Relaxed structures: La2Ru2Zn

One point defect at a time was put into La2Ru2Zn: La-on-Ru antisite; Zn interstitial. The perfect cell has 30 atoms. Its lattice was held, and the atoms relaxed.

La2Ru2Zn (C2/m), relaxed in r2SCAN:
{"group": "C2/m", "cell": {"a": 9.435, "b": 5.987, "c": 4.231, "beta": 116.6}, "sites": [["La", "4i", 0.2062, 0.5, 0.7069], ["Ru", "4g", 0, 0.2566, 0], ["Zn", "2c", 0, 0, 0.5]]}

La2Ru2Zn (C2/m), relaxed in PBEsol:
{"group": "C2/m", "cell": {"a": 9.332, "b": 5.896, "c": 4.2, "beta": 116.71}, "sites": [["La", "4i", 0.2057, 0.5, 0.7064], ["Ru", "4g", 0, 0.2578, 0], ["Zn", "2c", 0, 0, 0.5]]}

A neutral La-on-Ru antisite in La2Ru2Zn (C2/m), 30-atom cell, relaxed in r2SCAN:
30
Lattice="8.4613 0 0.0028 -4.2279 0 8.435 -2.1167 -8.98 -4.2189" pbc="T T T"
La 0.318 -5.828 -2.368
La 3.922 -5.895 -2.304
Zn -2.094 -6.075 -0.265
Ru 0 -7.532 0
Ru 4.231 -7.535 0.001
Ru 4.231 -4.564 0.001
Ru 0 -4.434 0
Ru 4.231 -1.689 0.001
Ru 0 -1.285 0
Zn 2.237 -0.054 -0.008
Zn 6.224 -0.054 0.011
Zn 2.094 -6.075 0.265
La 2.128 -3.033 1.654
La -2.11 -2.841 1.693
La -3.922 -5.895 2.304
La -0.318 -5.828 2.368
La 4.171 -0.03 2.524
La 0.065 -0.142 2.577
Ru -2.114 -7.488 4.217
La 2.117 -7.011 4.219
Ru 2.117 -4.651 4.219
Ru -2.114 -4.516 4.217
Zn -0.035 -3.053 4.243
Zn 4.269 -3.053 4.195
Ru 2.117 -1.704 4.219
Ru -2.114 -1.448 4.217
La 4.169 -0.142 5.861
La 0.062 -0.03 5.913
La -2.118 -2.841 6.742
La 2.106 -3.033 6.784

A neutral La-on-Ru antisite in La2Ru2Zn (C2/m), 30-atom cell, relaxed in PBEsol:
30
Lattice="8.4 0 0.0028 -4.1973 0 8.3351 -2.1014 -8.8444 -4.1689" pbc="T T T"
La 0.288 -5.765 -2.353
La 3.907 -5.819 -2.299
Zn -2.078 -5.959 -0.243
Ru 0 -7.427 0
Ru 4.2 -7.433 0.001
Ru 4.2 -4.474 0.001
Ru 0 -4.327 0
Ru 4.2 -1.677 0.001
Ru 0 -1.317 0
Zn 2.212 -0.072 -0.009
Zn 6.188 -0.072 0.012
Zn 2.078 -5.959 0.243
La 2.108 -2.986 1.662
La -2.092 -2.825 1.68
La -3.907 -5.819 2.299
La -0.288 -5.765 2.353
La 0.058 -0.113 2.536
La 4.148 -0.029 2.49
Zn 4.231 -2.994 4.15
Ru -2.099 -7.375 4.168
La 2.101 -6.95 4.169
Ru 2.101 -4.553 4.169
Ru -2.099 -4.458 4.168
Zn -0.028 -2.994 4.188
Ru 2.101 -1.606 4.169
Ru -2.099 -1.412 4.168
La 4.145 -0.113 5.802
La 0.055 -0.029 5.848
La 2.095 -2.986 6.676
La -2.106 -2.825 6.655

A neutral Zn interstitial in La2Ru2Zn (C2/m), 30-atom cell, relaxed in r2SCAN:
31
Lattice="8.4613 0 0.0028 -4.2279 0 8.435 -2.1167 -8.98 -4.2189" pbc="T T T"
Zn 4.212 -8.905 -4.164
La 3.838 -5.962 -2.644
La 0.378 -5.93 -2.639
Zn -2.122 -6.076 -1.234
Ru -0.061 -4.583 -0.309
Ru 4.298 -4.573 -0.291
Ru -0.006 -1.417 -0.197
Zn 2.116 -6.009 -0.068
Ru 4.238 -1.439 -0.004
Ru -0.065 -7.446 0.153
Ru 4.292 -7.438 0.178
Zn -2.109 -5.945 1.1
La -2.114 -2.972 1.505
La 2.121 -2.921 1.458
La 0.394 -6.058 2.51
La 3.851 -6.091 2.504
La 0 -0.068 2.577
La 4.227 -0.118 2.625
Ru -2.11 -4.53 3.564
Zn 0.018 -3.115 4.03
Zn 4.21 -3.116 4.047
Ru -2.104 -7.3 4.073
Ru 2.108 -1.601 4.087
Ru 2.107 -4.718 4.226
Zn -4.208 -8.903 4.252
Ru -2.109 -1.622 4.28
Ru 2.112 -7.491 4.737
La 4.192 -0.193 5.92
La 0.044 -0.006 5.98
La 2.078 -3.035 6.539
La -2.076 -2.847 6.598

A neutral Zn interstitial in La2Ru2Zn (C2/m), 30-atom cell, relaxed in PBEsol:
31
Lattice="8.4 0 0.0028 -4.1973 0 8.3351 -2.1014 -8.8444 -4.1689" pbc="T T T"
La 0.384 -5.868 -2.614
La 3.81 -5.89 -2.619
Zn -2.103 -5.976 -1.241
Ru -0.076 -4.479 -0.25
Ru 4.278 -4.478 -0.237
Ru -0.001 -1.441 -0.166
Zn 2.1 -5.918 -0.067
Ru 4.201 -1.459 0.002
Ru -0.077 -7.36 0.105
Ru 4.274 -7.358 0.115
Zn -2.097 -5.863 1.105
La -2.09 -2.912 1.518
La 2.099 -2.882 1.485
La 3.816 -5.97 2.481
La 0.39 -5.949 2.485
La -0.009 -0.082 2.516
La 4.203 -0.112 2.552
Ru -2.093 -4.479 3.577
Ru -2.096 -7.229 3.969
Zn 0.014 -3.05 4.027
Zn 4.19 -3.052 4.034
Ru 2.101 -1.535 4.035
Zn -4.187 -8.787 4.169
Zn -0.011 -8.789 4.175
Ru 2.098 -4.61 4.231
Ru -2.097 -1.553 4.198
Ru 2.096 -7.361 4.627
La 4.175 -0.156 5.804
La 0.032 -0.028 5.863
La 2.071 -2.966 6.507
La -2.07 -2.839 6.568
